Computed properties of La2PdGa3 (Fmmm)

La2PdGa3 was built from Sr2PdGa3 (P-6m2; itself a constructed crystal) by relaxing it anew from a structure of space group Fmmm, then replacing Sr by La.

The geometry is from r2SCAN (VASP, 520 eV cutoff) under symmetry constraints. Single-point runs followed with rMS-RPBEl (VASP). Values from PBEsol (VASP) and the machine-learned potential PET-OMat-S follow a separate relaxation.

Computing times, on virtual CPUs of a shared Intel Xeon server
Method | k-points | One run
r2SCAN (VASP) | 6×6×6 | 4.5 min on 16 CPUs
PBEsol (VASP) | 6×6×6 | 2.9 min on 16 CPUs
rMS-RPBEl (VASP) | 6×6×6 | 8.1 min on 8 CPUs
PET-OMat-S | n/a | under 1 s on 1 CPU
One run is the wall time to compute the 12-atom cell from scratch, at fixed geometry with those k-points, plus any analysis of its bands, orbitals and charges, which differs between methods.

rMS-RPBEl is a regularised meta-GGA “made simple”, meant for molecules on metals. The density of states is a broadened average over interpolated bands, and can be 20% or more from the value at the Fermi level itself.

The crystal is orthorhombic (Fmmm). Its primitive cell in extended XYZ format, in Å:
12
Lattice="0 4.1385 7.6858 4.4327 0 7.6858 4.4327 4.1385 0" pbc="T T T"
Ga 4.433 4.138 5.157
Ga 4.433 4.138 10.214
Ga 6.596 4.138 6.41
Ga 2.27 4.138 8.962
Ga 2.27 4.138 6.41
Ga 6.596 4.138 8.962
La 2.216 2.069 3.843
La 6.649 6.208 11.529
La 4.433 1.922 7.686
La 4.433 6.355 7.686
Pd 4.433 4.138 2.574
Pd 4.433 4.138 12.797

At 0 K, PET-OMat-S finds it unstable against strain.

Property | Method and value
Formation energy (eV/atom) | r2SCAN gives −0.831, PBEsol gives −0.745, PET-OMat-S gives −0.745
Volume per atom (Å³) | r2SCAN gives 23.50, PBEsol gives 22.44, PET-OMat-S gives 23.72
Density of states within 0.4 eV of E_F (states/eV per atom) | r2SCAN gives 0.70, PBEsol gives 0.74, rMS-RPBEl gives 0.76

It has no band gap in r2SCAN, and the states at the Fermi level are mainly Ga p and La d.